Relaxed structures: HgIn

One point defect at a time was put into HgIn: Hg vacancy; O interstitial; N interstitial. The perfect cell has 32 atoms. Its lattice was held, and the atoms relaxed.

HgIn (R-3m), relaxed in PBE (VASP):
{"group": "R-3m", "cell": {"a": 3.679, "c": 13.959}, "sites": [["Hg", "3a", 0, 0, 0], ["In", "3b", 0, 0, 0.5]]}

A neutral Hg vacancy in HgIn (R-3m), 32-atom cell, relaxed in PBE (VASP):
{"group": "R-3m", "cell": {"a": 14.717, "c": 13.959}, "sites": [["Hg", "9e", 0, 0.5, 0], ["Hg", "18f", 0, 0.2341, 0], ["Hg", "18h", 0.0874, 0.1748, 0.6588], ["In", "3b", 0, 0, 0.5], ["In", "9d", 0, 0.5, 0.5], ["In", "18g", 0, 0.2611, 0.5], ["In", "18h", 0.0777, 0.1554, 0.1725]]}

A neutral O interstitial in HgIn (R-3m), 32-atom cell, relaxed in PBE (VASP):
{"group": "R3m", "cell": {"a": 14.717, "c": 13.959}, "sites": [["Hg", "3a", 0, 0, 0.3057], ["Hg", "9b", 0.0854, 0.1708, 0.9204], ["Hg", "9b", 0.1562, 0.0781, 0.5763], ["Hg", "9b", 0.1802, 0.3603, 0.5778], ["Hg", "18c", 0.0136, 0.2607, 0.237], ["In", "3a", 0, 0, 0.7599], ["In", "9b", 0.0984, 0.1968, 0.4203], ["In", "9b", 0.1676, 0.0838, 0.0911], ["In", "9b", 0.1758, 0.3516, 0.0651], ["In", "18c", 0.0075, 0.2486, 0.7385], ["O", "3a", 0, 0, 0.1278]]}

A neutral N interstitial in HgIn (R-3m), 32-atom cell, relaxed in PBE (VASP):
{"group": "R3m", "cell": {"a": 14.717, "c": 13.959}, "sites": [["Hg", "3a", 0, 0, 0.2944], ["Hg", "9b", 0.0876, 0.1752, 0.9178], ["Hg", "9b", 0.1584, 0.0792, 0.584], ["Hg", "9b", 0.18, 0.36, 0.5734], ["Hg", "18c", 0.0154, 0.2579, 0.2376], ["In", "3a", 0, 0, 0.7623], ["In", "9b", 0.0929, 0.1859, 0.4244], ["In", "9b", 0.1645, 0.0822, 0.0862], ["In", "9b", 0.1772, 0.3544, 0.0659], ["In", "18c", 0.0108, 0.2557, 0.7387], ["N", "3a", 0, 0, 0.131]]}
